Relaxed structures: Na2Se

In Na2Se at 0.5 GPa, every Se atom was replaced by O or Te. Each began in the structure of Na2Se, and the atoms and the lattice relaxed at 0.5 GPa within its symmetry.

Na2O (P63/mmc), at 0.5 GPa, relaxed in PBE (VASP):
{"group": "P6_3/mmc", "cell": {"a": 3.902, "c": 6.134}, "sites": [["Na", "2a", 0, 0, 0], ["Na", "2d", "1/3", "2/3", 0.75], ["O", "2c", "1/3", "2/3", 0.25]]}

Na2Te (P63/mmc), at 0.5 GPa, relaxed in PBE (VASP):
{"group": "P6_3/mmc", "cell": {"a": 5.214, "c": 7.067}, "sites": [["Na", "2a", 0, 0, 0], ["Na", "2d", "1/3", "2/3", 0.75], ["Te", "2c", "1/3", "2/3", 0.25]]}
